Relaxed structures from a DFT study of interstitial Cr in ZrO2 (Pca21)

They can include metastable forms and reference structures, such as a clean host or a free molecule. Learned potentials proposed many of the starting structures, and made any amorphous part.

A periodic cell (CrO64Zr32, charge +3, net moment 3 μB), relaxed in HSE06:
97
Lattice="10.5722 0 0 5.2861 -10.1442 0 5.2861 0 -10.1948" pbc="T T T"
Zr 18.711 -6.184 -10.188
Zr 10.742 -3.838 -10.191
Zr 8.058 -1.366 -10.164
Zr 13.482 -1.238 -10.178
Zr 10.726 -8.924 -10.132
Zr 16.496 -8.928 -10.136
Cr 13.864 -8.74 -10
O 12.522 -9.86 -9.117
O 15.013 -9.946 -9.019
O 20.223 -10.094 -8.869
O 12.011 -5.182 -8.9
O 17.319 -5.157 -8.903
O 9.381 -4.858 -8.903
O 14.668 -4.925 -8.92
O 12.333 -0.048 -8.881
O 13.882 -7.377 -8.59
O 6.156 -2.659 -8.584
O 8.711 -7.301 -8.48
O 16.73 -7.825 -8.391
O 11.35 -2.782 -8.447
O 14.006 -2.29 -8.399
O 8.704 -2.192 -8.412
O 11.293 -7.873 -8.305
Zr 15.711 -6.249 -7.661
Zr 10.381 -6.246 -7.623
Zr 7.787 -3.862 -7.632
Zr 13.028 -3.863 -7.598
Zr 10.449 -1.179 -7.634
Zr 18.452 -8.853 -7.491
Zr 5.102 -1.313 -7.505
Zr 13.043 -8.753 -7.297
O 14.373 -10.036 -6.377
O 6.443 -5.256 -6.365
O 14.41 -4.928 -6.364
O 6.439 -0.093 -6.432
O 11.729 -0.138 -6.364
O 9.082 -10.04 -6.29
O 11.739 -5.243 -6.342
O 9.076 -4.911 -6.343
O 14.877 -7.452 -6.107
O 9.694 -7.373 -5.923
O 12.426 -2.863 -5.865
O 7.08 -2.811 -5.945
O 9.788 -2.256 -5.9
O 17.658 -7.895 -5.812
O 4.472 -2.278 -5.815
O 12.326 -7.867 -5.662
Zr 15.948 -8.963 -5.123
Zr 8.063 -6.252 -5.056
Zr 5.424 -3.921 -5.068
Zr 10.672 -3.885 -5.074
Zr 8.058 -1.228 -5.108
Zr 10.626 -8.977 -5.041
Zr 13.351 -6.197 -5.048
Zr 13.303 -1.239 -5.05
O 6.672 -0.2 -3.864
O 9.296 -9.994 -3.766
O 14.608 -9.98 -3.833
O 11.964 -5.281 -3.793
O 6.702 -5.222 -3.809
O 9.354 -4.943 -3.806
O 14.621 -4.915 -3.822
O 11.934 -0.188 -3.846
O 13.971 -7.303 -3.363
O 8.647 -2.231 -3.364
O 5.982 -7.923 -3.346
O 8.652 -7.316 -3.309
O 11.291 -2.853 -3.337
O 6.001 -2.848 -3.305
O 3.355 -2.229 -3.291
O 11.248 -7.997 -3.229
Zr 7.687 -8.99 -2.646
Zr 13.078 -8.995 -2.624
Zr 7.763 -3.853 -2.558
Zr 13.021 -3.905 -2.575
Zr 5.113 -6.268 -2.529
Zr 10.406 -6.311 -2.534
Zr 5.11 -1.201 -2.539
Zr 10.399 -1.173 -2.543
O 6.492 -5.208 -1.268
O 3.851 -4.871 -1.279
O 9.159 -4.907 -1.289
O 6.55 -0.215 -1.282
O 1.119 -0.129 -1.277
O 8.956 -9.977 -1.239
O 14.404 -9.954 -1.249
O 11.755 -5.282 -1.248
O 12.63 -7.852 -0.864
O 7.242 -7.84 -0.791
O 7.228 -2.872 -0.752
O 12.461 -2.904 -0.837
O 4.543 -2.193 -0.765
O 9.847 -2.25 -0.818
O 4.631 -7.232 -0.742
O 9.821 -7.444 -0.64
Zr 8.039 -6.032 -0.02
Zr 10.751 -3.886 -0.018

A periodic cell (CrO64Zr32, charge +2, net moment 2 μB), relaxed in HSE06:
97
Lattice="10.5722 0 0 5.2861 -10.1442 0 5.2861 0 -10.1948" pbc="T T T"
Zr 16.34 -8.957 -10.157
Zr 18.694 -6.217 -10.187
Zr 10.74 -3.861 -10.186
Zr 8.11 -1.315 -10.166
Zr 13.456 -1.214 -10.183
Zr 10.738 -8.933 -10.148
Cr 13.867 -8.715 -9.969
O 12.446 -9.93 -9.079
O 14.95 -10.031 -8.985
O 20.158 -10.064 -8.871
O 12.008 -5.212 -8.902
O 17.307 -5.197 -8.903
O 9.375 -4.873 -8.904
O 14.659 -4.918 -8.913
O 12.258 -0.106 -8.884
O 13.886 -7.365 -8.515
O 6.089 -2.744 -8.488
O 16.668 -7.882 -8.381
O 8.671 -7.284 -8.427
O 11.322 -2.833 -8.415
O 13.966 -2.265 -8.376
O 8.684 -2.218 -8.397
O 11.264 -7.897 -8.307
Zr 15.709 -6.262 -7.655
Zr 18.412 -8.905 -7.551
Zr 10.382 -6.246 -7.625
Zr 7.777 -3.88 -7.634
Zr 13.031 -3.883 -7.608
Zr 10.453 -1.204 -7.618
Zr 5.076 -1.295 -7.523
Zr 13.001 -8.813 -7.34
O 14.376 -10.017 -6.364
O 6.455 -5.264 -6.364
O 14.417 -4.91 -6.359
O 11.735 -0.156 -6.359
O 6.429 -0.122 -6.411
O 9.079 -10.021 -6.3
O 11.754 -5.25 -6.343
O 9.093 -4.903 -6.344
O 14.983 -7.376 -5.996
O 9.765 -7.32 -5.865
O 7.133 -2.845 -5.886
O 9.809 -2.239 -5.856
O 7.143 -7.925 -5.812
O 12.446 -2.871 -5.849
O 4.498 -2.253 -5.802
O 12.377 -7.889 -5.675
Zr 15.967 -8.96 -5.118
Zr 8.071 -6.26 -5.067
Zr 5.437 -3.919 -5.072
Zr 10.692 -3.891 -5.069
Zr 8.067 -1.223 -5.087
Zr 13.313 -1.23 -5.052
Zr 10.639 -8.963 -5.035
Zr 13.369 -6.202 -5.047
O 9.308 -9.988 -3.777
O 14.621 -9.971 -3.822
O 11.978 -5.268 -3.791
O 6.706 -5.229 -3.809
O 9.355 -4.927 -3.803
O 14.635 -4.907 -3.813
O 6.681 -0.19 -3.849
O 11.949 -0.188 -3.838
O 5.984 -7.927 -3.336
O 8.652 -7.303 -3.304
O 13.958 -7.284 -3.323
O 11.287 -2.858 -3.307
O 6.002 -2.847 -3.299
O 3.349 -2.218 -3.275
O 8.643 -2.209 -3.32
O 11.254 -7.984 -3.226
Zr 7.702 -8.978 -2.637
Zr 13.075 -8.979 -2.59
Zr 7.76 -3.857 -2.553
Zr 13.029 -3.897 -2.552
Zr 5.117 -6.268 -2.521
Zr 10.403 -6.294 -2.525
Zr 5.119 -1.193 -2.538
Zr 10.407 -1.169 -2.535
O 6.496 -5.207 -1.271
O 3.851 -4.881 -1.273
O 9.16 -4.871 -1.286
O 6.557 -0.222 -1.288
O 1.161 -0.137 -1.278
O 9.03 -9.944 -1.248
O 14.426 -9.949 -1.248
O 11.76 -5.268 -1.25
O 12.604 -7.875 -0.827
O 7.212 -7.829 -0.82
O 12.482 -2.897 -0.781
O 4.574 -2.197 -0.76
O 9.869 -2.221 -0.774
O 9.808 -7.35 -0.659
O 4.62 -7.238 -0.725
O 7.233 -2.874 -0.735
Zr 8.064 -6.073 -0.033
Zr 10.748 -3.884 -0.004

A periodic cell (CrO64Zr32, charge +1, net moment 1 μB), relaxed in HSE06:
97
Lattice="10.5722 0 0 5.2861 -10.1442 0 5.2861 0 -10.1948" pbc="T T T"
Zr 10.726 -8.935 -10.163
Zr 18.674 -6.232 -10.19
Zr 10.735 -3.869 -10.18
Zr 8.125 -1.283 -10.173
Zr 13.429 -1.205 -10.182
Zr 16.232 -8.966 -10.146
Cr 13.747 -8.712 -9.947
O 12.316 -10.051 -9.049
O 14.848 -10.01 -8.916
O 20.08 -10.028 -8.873
O 12.004 -5.219 -8.901
O 17.3 -5.205 -8.904
O 9.371 -4.888 -8.907
O 14.66 -4.881 -8.912
O 12.175 -0.138 -8.881
O 13.9 -7.305 -8.472
O 6.074 -2.766 -8.459
O 11.27 -7.903 -8.35
O 16.645 -7.894 -8.382
O 8.664 -7.286 -8.42
O 11.318 -2.842 -8.403
O 8.686 -2.229 -8.396
O 13.954 -2.239 -8.369
Zr 15.699 -6.256 -7.654
Zr 18.396 -8.924 -7.58
Zr 10.401 -6.256 -7.631
Zr 7.779 -3.884 -7.632
Zr 13.038 -3.881 -7.616
Zr 5.085 -1.259 -7.554
Zr 10.447 -1.201 -7.612
Zr 13.044 -8.908 -7.464
O 6.468 -5.257 -6.365
O 14.418 -4.91 -6.362
O 6.454 -0.155 -6.392
O 11.759 -0.164 -6.354
O 9.104 -10.001 -6.314
O 14.408 -10.011 -6.33
O 11.763 -5.245 -6.349
O 9.108 -4.902 -6.35
O 9.801 -7.304 -5.859
O 15.061 -7.335 -5.939
O 7.167 -2.857 -5.865
O 7.18 -7.934 -5.822
O 12.47 -2.867 -5.841
O 4.526 -2.241 -5.823
O 9.831 -2.235 -5.843
O 12.424 -7.904 -5.737
Zr 10.691 -8.954 -5.061
Zr 15.991 -8.955 -5.107
Zr 8.084 -6.262 -5.079
Zr 13.372 -6.238 -5.069
Zr 5.446 -3.913 -5.077
Zr 10.712 -3.897 -5.072
Zr 8.082 -1.216 -5.074
Zr 13.341 -1.21 -5.061
O 9.342 -9.983 -3.785
O 14.644 -9.973 -3.802
O 11.998 -5.261 -3.8
O 6.721 -5.23 -3.812
O 9.366 -4.922 -3.805
O 14.653 -4.91 -3.813
O 6.707 -0.178 -3.836
O 11.981 -0.179 -3.829
O 11.27 -7.964 -3.253
O 5.994 -7.922 -3.342
O 8.656 -7.293 -3.31
O 13.954 -7.285 -3.311
O 11.29 -2.86 -3.302
O 6.011 -2.845 -3.304
O 3.362 -2.219 -3.287
O 8.649 -2.207 -3.3
Zr 7.723 -8.963 -2.61
Zr 13.068 -8.968 -2.568
Zr 13.039 -3.895 -2.552
Zr 5.122 -6.268 -2.525
Zr 10.397 -6.29 -2.524
Zr 7.763 -3.863 -2.547
Zr 5.129 -1.192 -2.542
Zr 10.417 -1.174 -2.532
O 11.757 -5.262 -1.253
O 6.483 -5.197 -1.273
O 3.839 -4.889 -1.27
O 9.158 -4.87 -1.282
O 6.537 -0.214 -1.278
O 1.167 -0.129 -1.289
O 9.065 -9.958 -1.234
O 14.419 -9.946 -1.241
O 7.136 -7.805 -0.863
O 12.54 -7.887 -0.808
O 1.911 -2.88 -0.785
O 4.588 -2.212 -0.766
O 9.867 -2.203 -0.755
O 9.761 -7.354 -0.698
O 4.573 -7.251 -0.738
O 7.236 -2.873 -0.729
Zr 8.076 -6.109 -0.015
Zr 10.75 -3.872 -0.006

A periodic cell (CrO64Zr32, net moment 2 μB), relaxed in HSE06:
97
Lattice="10.5722 0 0 5.2861 -10.1442 0 5.2861 0 -10.1948" pbc="T T T"
Zr 18.686 -6.241 -10.191
Zr 16.039 -3.874 -10.187
Zr 10.722 -3.848 -10.175
Zr 8.073 -1.216 -10.151
Zr 13.413 -1.183 -10.189
Zr 16.222 -8.969 -10.149
Zr 10.762 -8.95 -10.148
Cr 13.795 -8.591 -10.035
O 14.671 -9.981 -8.91
O 19.941 -9.959 -8.904
O 17.291 -5.259 -8.917
O 11.986 -5.222 -8.897
O 9.365 -4.891 -8.912
O 14.641 -4.87 -8.913
O 12.069 -0.196 -8.873
O 6.645 -0.316 -8.846
O 13.886 -7.302 -8.479
O 11.258 -7.958 -8.36
O 16.619 -7.933 -8.359
O 8.649 -7.27 -8.387
O 6 -2.915 -8.356
O 11.291 -2.855 -8.37
O 8.659 -2.235 -8.383
O 13.941 -2.21 -8.371
Zr 15.686 -6.259 -7.659
Zr 13 -9.013 -7.586
Zr 18.38 -8.955 -7.609
Zr 10.402 -6.257 -7.635
Zr 7.758 -3.902 -7.634
Zr 13.042 -3.867 -7.62
Zr 5.111 -1.208 -7.633
Zr 10.413 -1.185 -7.624
O 6.475 -5.27 -6.367
O 11.767 -5.243 -6.355
O 9.125 -4.911 -6.363
O 14.414 -4.916 -6.371
O 11.773 -0.18 -6.359
O 9.135 -9.994 -6.346
O 14.416 -10.002 -6.344
O 6.472 -0.187 -6.324
O 9.838 -7.29 -5.851
O 15.111 -7.306 -5.91
O 7.219 -7.958 -5.814
O 12.469 -7.921 -5.807
O 7.218 -2.888 -5.82
O 12.497 -2.874 -5.824
O 4.562 -2.23 -5.818
O 9.856 -2.218 -5.832
Zr 16.007 -8.961 -5.123
Zr 10.734 -8.948 -5.07
Zr 8.095 -6.263 -5.09
Zr 13.381 -6.261 -5.085
Zr 5.45 -3.9 -5.09
Zr 10.729 -3.89 -5.079
Zr 8.09 -1.204 -5.072
Zr 13.386 -1.207 -5.082
O 9.366 -9.976 -3.803
O 14.665 -9.971 -3.814
O 6.738 -5.234 -3.81
O 12.02 -5.247 -3.811
O 9.375 -4.907 -3.819
O 14.674 -4.907 -3.812
O 6.732 -0.166 -3.81
O 11.999 -0.188 -3.826
O 6.001 -7.924 -3.36
O 11.305 -7.938 -3.278
O 8.677 -7.285 -3.318
O 13.966 -7.281 -3.309
O 11.292 -2.866 -3.28
O 6.012 -2.836 -3.293
O 3.366 -2.205 -3.276
O 8.661 -2.188 -3.27
Zr 13.088 -8.963 -2.561
Zr 7.733 -8.943 -2.627
Zr 7.761 -3.854 -2.552
Zr 5.144 -6.268 -2.523
Zr 10.416 -6.267 -2.532
Zr 13.052 -3.888 -2.546
Zr 5.13 -1.18 -2.533
Zr 10.429 -1.17 -2.53
O 14.447 -9.957 -1.267
O 6.474 -5.163 -1.277
O 11.783 -5.244 -1.264
O 3.849 -4.883 -1.267
O 9.17 -4.824 -1.295
O 6.555 -0.215 -1.281
O 1.219 -0.127 -1.264
O 9.093 -9.919 -1.245
O 7.125 -7.759 -0.924
O 12.555 -7.899 -0.798
O 4.581 -7.26 -0.73
O 9.836 -7.261 -0.727
O 1.916 -2.868 -0.748
O 7.228 -2.862 -0.715
O 4.567 -2.176 -0.74
O 9.885 -2.174 -0.714
Zr 8.08 -6.081 -0.018

A periodic cell (CrO64Zr32, charge +2, net moment 4 μB), relaxed in HSE06:
97
Lattice="10.5722 0 0 5.2861 -10.1442 0 5.2861 0 -10.1948" pbc="T T T"
Zr 10.686 -8.945 -10.158
Zr 16.378 -8.946 -10.182
Zr 18.709 -6.198 -10.184
Zr 16.044 -3.889 -10.191
Zr 10.722 -3.833 -10.181
Zr 13.434 -1.222 -10.19
Zr 8.056 -1.282 -10.145
Cr 13.842 -8.641 -10.001
O 14.729 -9.957 -8.918
O 19.974 -9.976 -8.891
O 11.998 -5.191 -8.907
O 17.302 -5.238 -8.919
O 9.373 -4.884 -8.912
O 14.639 -4.904 -8.924
O 6.734 -0.202 -8.851
O 12.113 -0.143 -8.905
O 13.85 -7.355 -8.511
O 11.266 -7.949 -8.361
O 16.649 -7.915 -8.386
O 8.666 -7.274 -8.404
O 6.025 -2.873 -8.398
O 11.301 -2.826 -8.389
O 8.657 -2.223 -8.39
O 13.957 -2.215 -8.378
Zr 15.698 -6.266 -7.663
Zr 18.398 -8.938 -7.577
Zr 10.398 -6.262 -7.627
Zr 7.762 -3.9 -7.627
Zr 13.042 -3.85 -7.605
Zr 5.128 -1.207 -7.629
Zr 10.41 -1.188 -7.618
Zr 12.952 -8.976 -7.458
O 6.467 -5.272 -6.38
O 11.769 -5.249 -6.359
O 9.119 -4.916 -6.36
O 14.417 -4.916 -6.382
O 11.755 -0.167 -6.371
O 9.123 -9.996 -6.327
O 14.381 -10.011 -6.34
O 6.445 -0.169 -6.312
O 15.073 -7.331 -5.95
O 9.82 -7.301 -5.852
O 7.196 -7.952 -5.804
O 12.438 -7.929 -5.772
O 7.197 -2.888 -5.834
O 12.481 -2.876 -5.826
O 4.55 -2.232 -5.837
O 9.842 -2.224 -5.845
Zr 15.992 -8.959 -5.119
Zr 8.086 -6.26 -5.082
Zr 13.378 -6.237 -5.089
Zr 5.436 -3.901 -5.107
Zr 10.712 -3.898 -5.082
Zr 8.08 -1.226 -5.064
Zr 13.373 -1.218 -5.082
Zr 10.684 -8.952 -5.03
O 9.336 -9.981 -3.777
O 14.654 -9.974 -3.814
O 11.996 -5.265 -3.816
O 6.712 -5.238 -3.82
O 9.356 -4.91 -3.816
O 14.644 -4.902 -3.829
O 6.716 -0.178 -3.812
O 11.982 -0.197 -3.833
O 6 -7.931 -3.332
O 8.67 -7.293 -3.301
O 13.967 -7.283 -3.33
O 11.292 -2.874 -3.285
O 6.008 -2.843 -3.299
O 3.368 -2.209 -3.276
O 8.662 -2.192 -3.274
O 11.298 -7.961 -3.242
Zr 7.713 -8.963 -2.646
Zr 13.108 -8.981 -2.601
Zr 7.756 -3.858 -2.579
Zr 13.043 -3.9 -2.569
Zr 5.127 -6.254 -2.547
Zr 10.419 -6.275 -2.535
Zr 5.125 -1.201 -2.54
Zr 10.432 -1.179 -2.53
O 14.44 -9.957 -1.259
O 11.797 -5.256 -1.267
O 6.49 -5.187 -1.278
O 3.866 -4.864 -1.275
O 9.164 -4.833 -1.296
O 6.566 -0.212 -1.282
O 9.06 -9.9 -1.219
O 1.198 -0.113 -1.25
O 12.604 -7.913 -0.786
O 7.186 -7.79 -0.819
O 1.922 -2.884 -0.76
O 9.885 -7.268 -0.686
O 4.595 -7.248 -0.745
O 7.229 -2.879 -0.727
O 4.567 -2.155 -0.735
O 9.894 -2.186 -0.721
Zr 8.046 -6.002 -0.033

A periodic cell (CrO64Zr32), relaxed in HSE06:
97
Lattice="10.5722 0 0 5.2861 -10.1442 0 5.2861 0 -10.1948" pbc="T T T"
Zr 10.742 -8.935 -10.171
Zr 13.335 -6.182 -10.171
Zr 18.662 -6.245 -10.188
Zr 10.728 -3.871 -10.173
Zr 8.115 -1.272 -10.187
Zr 13.422 -1.195 -10.187
Zr 16.199 -8.977 -10.15
Cr 13.767 -8.683 -9.981
O 12.29 -10.067 -9.058
O 14.818 -10.001 -8.903
O 20.069 -10.015 -8.882
O 11.984 -5.221 -8.88
O 17.294 -5.205 -8.901
O 9.36 -4.883 -8.902
O 14.658 -4.864 -8.893
O 12.153 -0.156 -8.875
O 6.067 -2.767 -8.456
O 11.275 -7.886 -8.365
O 16.65 -7.892 -8.387
O 8.665 -7.282 -8.412
O 13.966 -7.292 -8.443
O 11.313 -2.843 -8.393
O 8.68 -2.224 -8.396
O 13.948 -2.226 -8.366
Zr 18.385 -8.927 -7.597
Zr 10.396 -6.245 -7.629
Zr 15.704 -6.249 -7.647
Zr 7.775 -3.879 -7.631
Zr 13.041 -3.877 -7.615
Zr 5.086 -1.25 -7.561
Zr 10.443 -1.192 -7.615
Zr 13.049 -8.908 -7.514
O 6.474 -5.243 -6.353
O 14.415 -4.904 -6.351
O 6.458 -0.155 -6.4
O 11.766 -0.165 -6.35
O 9.108 -9.991 -6.325
O 14.412 -10.003 -6.334
O 11.763 -5.241 -6.342
O 9.109 -4.897 -6.345
O 9.814 -7.294 -5.854
O 15.083 -7.319 -5.915
O 7.173 -2.85 -5.865
O 7.188 -7.929 -5.841
O 12.437 -7.899 -5.753
O 12.477 -2.862 -5.833
O 4.537 -2.236 -5.828
O 9.837 -2.23 -5.838
Zr 10.702 -8.953 -5.07
Zr 16.003 -8.951 -5.103
Zr 8.085 -6.267 -5.074
Zr 13.379 -6.243 -5.063
Zr 5.448 -3.907 -5.065
Zr 10.72 -3.894 -5.069
Zr 8.086 -1.206 -5.08
Zr 13.35 -1.198 -5.059
O 9.368 -9.997 -3.804
O 14.648 -9.975 -3.807
O 12.008 -5.257 -3.797
O 6.737 -5.231 -3.802
O 9.373 -4.923 -3.802
O 14.67 -4.917 -3.802
O 6.719 -0.173 -3.841
O 11.988 -0.185 -3.817
O 5.988 -7.919 -3.366
O 11.276 -7.963 -3.263
O 8.66 -7.306 -3.321
O 13.952 -7.287 -3.303
O 11.287 -2.866 -3.297
O 6.018 -2.847 -3.301
O 3.366 -2.232 -3.296
O 8.645 -2.212 -3.299
Zr 13.066 -8.967 -2.563
Zr 7.728 -8.963 -2.549
Zr 5.136 -6.278 -2.517
Zr 10.381 -6.297 -2.514
Zr 7.768 -3.872 -2.523
Zr 13.043 -3.898 -2.547
Zr 5.129 -1.191 -2.543
Zr 10.413 -1.178 -2.542
O 9.097 -9.998 -1.255
O 6.454 -5.175 -1.269
O 3.82 -4.899 -1.262
O 9.147 -4.891 -1.271
O 6.55 -0.226 -1.285
O 1.16 -0.15 -1.289
O 14.427 -9.946 -1.246
O 11.75 -5.263 -1.248
O 7.093 -7.777 -0.937
O 12.535 -7.89 -0.813
O 12.471 -2.88 -0.788
O 4.582 -2.227 -0.77
O 9.856 -2.209 -0.758
O 9.769 -7.362 -0.729
O 4.562 -7.255 -0.732
O 7.234 -2.867 -0.717
Zr 10.73 -3.884 -0.006

A periodic cell (CrO64Zr32, charge +1, net moment 3 μB), relaxed in HSE06:
97
Lattice="10.5722 0 0 5.2861 -10.1442 0 5.2861 0 -10.1948" pbc="T T T"
Zr 16.284 -8.951 -10.167
Zr 10.729 -8.945 -10.159
Zr 16.041 -3.877 -10.19
Zr 10.726 -3.845 -10.182
Zr 13.419 -1.195 -10.193
Zr 8.071 -1.249 -10.143
Cr 13.873 -8.633 -9.991
O 14.709 -9.996 -8.908
O 19.958 -9.965 -8.9
O 17.296 -5.251 -8.922
O 11.999 -5.217 -8.913
O 9.372 -4.889 -8.916
O 14.639 -4.9 -8.923
O 12.096 -0.178 -8.884
O 6.691 -0.261 -8.837
O 13.867 -7.352 -8.486
O 11.256 -7.96 -8.356
O 16.634 -7.925 -8.366
O 8.654 -7.271 -8.396
O 6.007 -2.898 -8.373
O 11.295 -2.852 -8.38
O 8.657 -2.238 -8.381
O 13.949 -2.216 -8.378
Zr 15.695 -6.268 -7.662
Zr 18.386 -8.95 -7.595
Zr 10.397 -6.257 -7.636
Zr 7.76 -3.905 -7.633
Zr 13.042 -3.865 -7.62
Zr 5.112 -1.211 -7.634
Zr 10.419 -1.194 -7.62
Zr 12.947 -8.997 -7.503
O 6.47 -5.275 -6.376
O 11.769 -5.249 -6.363
O 9.124 -4.913 -6.364
O 14.416 -4.915 -6.38
O 11.756 -0.172 -6.361
O 9.122 -9.998 -6.336
O 14.386 -10.005 -6.344
O 6.446 -0.176 -6.313
O 9.829 -7.293 -5.852
O 15.095 -7.314 -5.921
O 7.207 -7.957 -5.803
O 12.451 -7.931 -5.791
O 7.208 -2.889 -5.825
O 12.487 -2.876 -5.831
O 4.552 -2.23 -5.827
O 9.848 -2.218 -5.832
Zr 15.997 -8.958 -5.117
Zr 8.089 -6.263 -5.088
Zr 13.38 -6.246 -5.089
Zr 5.442 -3.899 -5.104
Zr 10.721 -3.894 -5.083
Zr 8.082 -1.215 -5.064
Zr 13.375 -1.216 -5.082
Zr 10.697 -8.947 -5.043
O 9.345 -9.977 -3.785
O 14.658 -9.971 -3.814
O 12.008 -5.253 -3.817
O 6.72 -5.236 -3.819
O 9.362 -4.905 -3.821
O 14.655 -4.9 -3.825
O 6.718 -0.17 -3.812
O 11.988 -0.193 -3.826
O 6.002 -7.93 -3.332
O 11.299 -7.945 -3.264
O 8.673 -7.287 -3.31
O 13.968 -7.278 -3.324
O 11.29 -2.868 -3.283
O 6.006 -2.838 -3.298
O 3.365 -2.204 -3.275
O 8.66 -2.184 -3.269
Zr 7.725 -8.956 -2.64
Zr 13.094 -8.968 -2.579
Zr 7.755 -3.851 -2.571
Zr 13.046 -3.891 -2.558
Zr 5.132 -6.256 -2.542
Zr 10.418 -6.264 -2.534
Zr 5.129 -1.187 -2.531
Zr 10.429 -1.173 -2.527
O 14.449 -9.949 -1.263
O 6.491 -5.182 -1.283
O 11.789 -5.237 -1.271
O 3.862 -4.873 -1.276
O 9.164 -4.808 -1.3
O 6.565 -0.214 -1.286
O 9.079 -9.906 -1.233
O 1.213 -0.12 -1.25
O 7.186 -7.787 -0.851
O 12.582 -7.892 -0.808
O 4.601 -7.251 -0.737
O 9.862 -7.223 -0.707
O 1.922 -2.874 -0.747
O 7.225 -2.869 -0.724
O 4.569 -2.164 -0.734
O 9.893 -2.172 -0.714
Zr 13.408 -6.223 0.001
Zr 8.075 -6.042 -0.049

A periodic cell (CrO64Zr32, charge +6), relaxed in HSE06:
97
Lattice="10.5722 0 0 5.2861 -10.1442 0 5.2861 0 -10.1948" pbc="T T T"
Zr 7.814 -1.514 -10.086
Zr 10.742 -8.872 -10.001
Cr 14.18 -8.88 -9.998
Zr 16.931 -8.872 -10.004
Zr 15.909 -3.906 -9.995
Zr 10.621 -3.695 -9.994
Zr 13.408 -1.424 -10.05
Zr 18.697 -6.186 -9.945
Zr 13.097 -6.094 -9.911
O 15.187 -9.874 -9.091
O 12.688 -9.809 -9.099
O 15.196 -0.217 -8.951
O 17.955 -10.054 -8.805
O 14.792 -5.258 -8.832
O 6.363 -2.448 -8.786
O 11.627 -2.357 -8.76
O 14.023 -7.672 -8.737
O 9.506 -4.986 -8.73
O 17.449 -4.97 -8.743
O 12.085 -4.886 -8.703
O 14.305 -2.674 -8.681
O 8.978 -2.389 -8.653
O 8.938 -7.547 -8.574
O 11.551 -7.546 -8.547
O 16.937 -7.536 -8.506
Zr 10.412 -6.323 -7.384
Zr 15.834 -6.257 -7.362
Zr 7.886 -3.739 -7.446
Zr 13.081 -3.706 -7.361
Zr 5.16 -1.369 -7.417
Zr 10.502 -1.296 -7.378
Zr 12.961 -8.756 -7.212
Zr 18.423 -8.709 -7.2
O 11.44 -9.982 -6.456
O 16.701 -9.892 -6.457
O 8.83 -0.09 -6.389
O 14.612 -7.596 -6.246
O 8.915 -5.055 -6.184
O 14.232 -5.053 -6.245
O 6.306 -4.987 -6.182
O 11.598 -4.985 -6.173
O 6.738 -2.471 -6.224
O 12.003 -2.381 -6.207
O 3.594 -0.024 -6.156
O 14.642 -2.552 -6.104
O 9.431 -2.55 -6.147
O 9.352 -7.582 -6.039
O 11.95 -7.552 -5.929
O 17.286 -7.52 -5.917
Zr 7.929 -1.355 -4.967
Zr 10.476 -8.923 -4.87
Zr 15.765 -8.819 -4.926
Zr 13.211 -6.258 -4.945
Zr 5.222 -3.801 -4.9
Zr 10.496 -3.801 -4.899
Zr 13.214 -1.35 -4.855
Zr 7.928 -6.255 -4.831
O 6.719 -0.074 -3.9
O 11.955 -0.039 -3.892
O 9.359 -0.029 -3.771
O 14.179 -7.59 -3.662
O 9.434 -5.062 -3.658
O 14.644 -5.056 -3.7
O 12.009 -5.212 -3.598
O 6.74 -5.125 -3.583
O 3.667 -2.559 -3.562
O 6.31 -2.605 -3.63
O 8.921 -2.557 -3.621
O 11.604 -2.61 -3.635
O 4.044 -0.015 -3.565
O 6.171 -7.751 -3.36
O 11.43 -7.842 -3.363
O 8.845 -7.531 -3.432
Zr 7.677 -8.996 -2.594
Zr 13.141 -9.04 -2.612
Zr 10.514 -6.305 -2.425
Zr 5.166 -6.232 -2.385
Zr 7.889 -3.866 -2.352
Zr 13.086 -3.895 -2.432
Zr 5.259 -1.351 -2.435
Zr 10.409 -1.292 -2.412
O 0.972 -0.05 -1.268
O 6.356 -0.058 -1.311
O 8.974 -5.231 -1.16
O 8.93 -0.07 -1.24
O 8.734 -10.089 -1.075
O 3.734 -4.941 -1.125
O 12.078 -2.706 -1.106
O 6.87 -2.631 -1.067
O 9.498 -2.63 -1.073
O 12.665 -7.688 -1.011
O 6.362 -5.158 -1.017
O 11.628 -5.237 -1.045
O 4.209 -2.363 -0.983
O 4.62 -7.4 -0.867
O 7.4 -7.938 -0.714
O 9.896 -7.886 -0.721
